Relaxed structures: Mg2InVO6

In Mg2InVO6, every In atom was replaced by Al, Sc or Ga. Each began in the structure of Mg2InVO6, and the atoms and the lattice relaxed within its symmetry.

Mg2InVO6 (R3), relaxed in r2SCAN (VASP):
{"group": "R3", "cell": {"a": 5.197, "c": 13.658}, "sites": [["In", "3a", 0, 0, 0.8706], ["Mg", "3a", 0, 0, 0.3521], ["Mg", "3a", 0, 0, 0.644], ["O", "9b", 0.0273, 0.2966, 0.2465], ["O", "9b", 0.0466, 0.7029, 0.7503], ["V", "3a", 0, 0, 0.1428]]}

Mg2InVO6 (R3), relaxed in TM (VASP):
{"group": "R3", "cell": {"a": 5.21, "c": 13.614}, "sites": [["In", "3a", 0, 0, 0.1271], ["Mg", "3a", 0, 0, 0.3548], ["Mg", "3a", 0, 0, 0.6468], ["O", "9b", 0.0094, 0.6295, 0.584], ["O", "9b", 0.0664, 0.3692, 0.4204], ["V", "3a", 0, 0, 0.858]]}

Mg2InVO6 (R3), relaxed in WC (SIESTA):
{"group": "R3", "cell": {"a": 5.24, "c": 13.624}, "sites": [["In", "3a", 0, 0, 0.125], ["Mg", "3a", 0, 0, 0.3561], ["Mg", "3a", 0, 0, 0.6453], ["O", "9b", 0.0119, 0.6264, 0.5839], ["O", "9b", 0.0677, 0.3718, 0.4211], ["V", "3a", 0, 0, 0.8587]]}

Mg2AlVO6 (R3), relaxed in r2SCAN (VASP):
{"group": "R3", "cell": {"a": 4.929, "c": 13.657}, "sites": [["Al", "3a", 0, 0, 0.1472], ["Mg", "3a", 0, 0, 0.3609], ["Mg", "3a", 0, 0, 0.6479], ["O", "9b", 0.0187, 0.3769, 0.4209], ["O", "9b", 0.0424, 0.6965, 0.9099], ["V", "3a", 0, 0, 0.8515]]}

Mg2AlVO6 (R3), relaxed in TM (VASP):
{"group": "R3", "cell": {"a": 4.94, "c": 13.665}, "sites": [["Al", "3a", 0, 0, 0.1473], ["Mg", "3a", 0, 0, 0.3609], ["Mg", "3a", 0, 0, 0.6477], ["O", "9b", 0.0185, 0.3768, 0.4207], ["O", "9b", 0.0425, 0.6959, 0.9102], ["V", "3a", 0, 0, 0.8515]]}

Mg2AlVO6 (R3), relaxed in WC (SIESTA):
{"group": "R3", "cell": {"a": 4.965, "c": 13.693}, "sites": [["Al", "3a", 0, 0, 0.8532], ["Mg", "3a", 0, 0, 0.3541], ["Mg", "3a", 0, 0, 0.637], ["O", "9b", 0.0108, 0.6323, 0.4235], ["O", "9b", 0.0468, 0.3543, 0.9123], ["V", "3a", 0, 0, 0.1483]]}

Mg2ScVO6 (R3), relaxed in TM (VASP):
{"group": "R3", "cell": {"a": 5.143, "c": 13.669}, "sites": [["Mg", "3a", 0, 0, 0.3531], ["Mg", "3a", 0, 0, 0.6429], ["O", "9b", 0.0142, 0.2961, 0.2466], ["O", "9b", 0.0421, 0.7031, 0.7518], ["Sc", "3a", 0, 0, 0.8631], ["V", "3a", 0, 0, 0.1456]]}

Mg2ScVO6 (R3), relaxed in WC (SIESTA):
{"group": "R3", "cell": {"a": 5.146, "c": 13.693}, "sites": [["Mg", "3a", 0, 0, 0.3546], ["Mg", "3a", 0, 0, 0.6413], ["O", "9b", 0.0094, 0.2933, 0.2458], ["O", "9b", 0.0464, 0.707, 0.7527], ["Sc", "3a", 0, 0, 0.8624], ["V", "3a", 0, 0, 0.1462]]}

Mg2GaVO6 (R3), relaxed in r2SCAN (VASP):
{"group": "R3", "cell": {"a": 5.019, "c": 13.676}, "sites": [["Ga", "3a", 0, 0, 0.8622], ["Mg", "3a", 0, 0, 0.3518], ["Mg", "3a", 0, 0, 0.6423], ["O", "9b", 0.0025, 0.6309, 0.4203], ["O", "9b", 0.0409, 0.3668, 0.9127], ["V", "3a", 0, 0, 0.1445]]}

Mg2GaVO6 (R3), relaxed in TM (VASP):
{"group": "R3", "cell": {"a": 5.038, "c": 13.667}, "sites": [["Ga", "3a", 0, 0, 0.1349], ["Mg", "3a", 0, 0, 0.3569], ["Mg", "3a", 0, 0, 0.6479], ["O", "9b", 0.0049, 0.2984, 0.7539], ["O", "9b", 0.038, 0.7027, 0.914], ["V", "3a", 0, 0, 0.8567]]}

Mg2GaVO6 (R3), relaxed in WC (SIESTA):
{"group": "R3", "cell": {"a": 5.061, "c": 13.688}, "sites": [["Ga", "3a", 0, 0, 0.1345], ["Mg", "3a", 0, 0, 0.3585], ["Mg", "3a", 0, 0, 0.646], ["O", "9b", 0.0066, 0.2967, 0.7545], ["O", "9b", 0.0415, 0.7079, 0.9136], ["V", "3a", 0, 0, 0.8567]]}

Mg2GaVO6 (R3), held on the lattice of Mg2InVO6, relaxed in PBEsol (VASP):
{"group": "R3", "cell": {"a": 5.199, "c": 13.629}, "sites": [["Ga", "3a", 0, 0, 0.1307], ["Mg", "3a", 0, 0, 0.3603], ["Mg", "3a", 0, 0, 0.6481], ["O", "9b", 0.0067, 0.6283, 0.5801], ["O", "9b", 0.0108, 0.3005, 0.7539], ["V", "3a", 0, 0, 0.8588]]}

Mg2GaVO6 (R3), held on the lattice of Mg2InVO6, relaxed in r2SCAN (VASP):
{"group": "R3", "cell": {"a": 5.196, "c": 13.658}, "sites": [["Ga", "3a", 0, 0, 0.8669], ["Mg", "3a", 0, 0, 0.3513], ["Mg", "3a", 0, 0, 0.6393], ["O", "9b", 0.0428, 0.7048, 0.7538], ["O", "9b", 0.0429, 0.3653, 0.913], ["V", "3a", 0, 0, 0.1421]]}

Mg2GaVO6 (R3), held on the lattice of Mg2InVO6, relaxed in WC (SIESTA):
{"group": "R3", "cell": {"a": 5.24, "c": 13.623}, "sites": [["Ga", "3a", 0, 0, 0.1278], ["Mg", "3a", 0, 0, 0.3604], ["Mg", "3a", 0, 0, 0.6462], ["O", "9b", 0.0082, 0.6268, 0.581], ["O", "9b", 0.0095, 0.298, 0.7544], ["V", "3a", 0, 0, 0.8596]]}
